Relaxed structures: In4TeSeS2

In In4TeSeS2, one Te atom in 4 was replaced by As, Sb or Bi. All runs used one cell of 32 atoms, in which the atoms and the lattice relaxed.

As substituting for Te in In4TeSeS2 (R3m), 1 in 4, spin-polarized, relaxed in PBE+D3(BJ) (VASP):
{"group": "R3m", "cell": {"a": 7.969, "c": 49.845}, "sites": [["As", "3a", 0, 0, 0.8047], ["In", "3a", 0, 0, 0.0558], ["In", "3a", 0, 0, 0.5043], ["In", "3a", 0, 0, 0.5602], ["In", "3a", 0, 0, 0.9996], ["In", "9b", 0.0014, 0.5007, 0.5591], ["In", "9b", 0.0257, 0.5128, 0.5031], ["In", "9b", 0.1669, 0.3338, 0.333], ["In", "9b", 0.1669, 0.3338, 0.3891], ["S", "3a", 0, 0, 0.4117], ["S", "3a", 0, 0, 0.9157], ["S", "9b", 0.0001, 0.5001, 0.412], ["S", "9b", 0.0015, 0.5007, 0.9153], ["Se", "3a", 0, 0, 0.3069], ["Se", "9b", 0, 0.5, 0.3068], ["Te", "9b", 0.0022, 0.5011, 0.8055]]}

Sb substituting for Te in In4TeSeS2 (R3m), 1 in 4, spin-polarized, relaxed in PBE+D3(BJ) (VASP):
{"group": "R3m", "cell": {"a": 7.994, "c": 49.985}, "sites": [["In", "3a", 0, 0, 0.0551], ["In", "3a", 0, 0, 0.5041], ["In", "3a", 0, 0, 0.5599], ["In", "3a", 0, 0, 0.9991], ["In", "9b", 0.0007, 0.5003, 0.0555], ["In", "9b", 0.0009, 0.5005, 0.5599], ["In", "9b", 0.0206, 0.5103, 0.5042], ["In", "9b", 0.1667, 0.3333, 0.3328], ["S", "3a", 0, 0, 0.4115], ["S", "3a", 0, 0, 0.9162], ["S", "9b", 0.1668, 0.3336, 0.249], ["S", "9b", 0.1671, 0.3341, 0.7446], ["Sb", "3a", 0, 0, 0.8008], ["Se", "3a", 0, 0, 0.3068], ["Se", "9b", 0.0008, 0.5004, 0.3067], ["Te", "9b", 0.0037, 0.5018, 0.8064]]}

Bi substituting for Te in In4TeSeS2 (R3m), 1 in 4, spin-polarized, relaxed in PBE+D3(BJ) (VASP):
{"group": "R3m", "cell": {"a": 8.001, "c": 50.095}, "sites": [["Bi", "3a", 0, 0, 0.7015], ["In", "3a", 0, 0, 0.445], ["In", "3a", 0, 0, 0.5009], ["In", "3a", 0, 0, 0.94], ["In", "3a", 0, 0, 0.9957], ["In", "9b", 0.1668, 0.3337, 0.8341], ["In", "9b", 0.1673, 0.3346, 0.273], ["In", "9b", 0.1675, 0.3351, 0.7782], ["In", "9b", 0.178, 0.3559, 0.3287], ["S", "3a", 0, 0, 0.0886], ["S", "3a", 0, 0, 0.5835], ["S", "9b", 0.0005, 0.5003, 0.5842], ["S", "9b", 0.1667, 0.3334, 0.4224], ["Se", "3a", 0, 0, 0.1934], ["Se", "9b", 0.167, 0.3341, 0.5266], ["Te", "9b", 0.169, 0.3379, 0.0264]]}
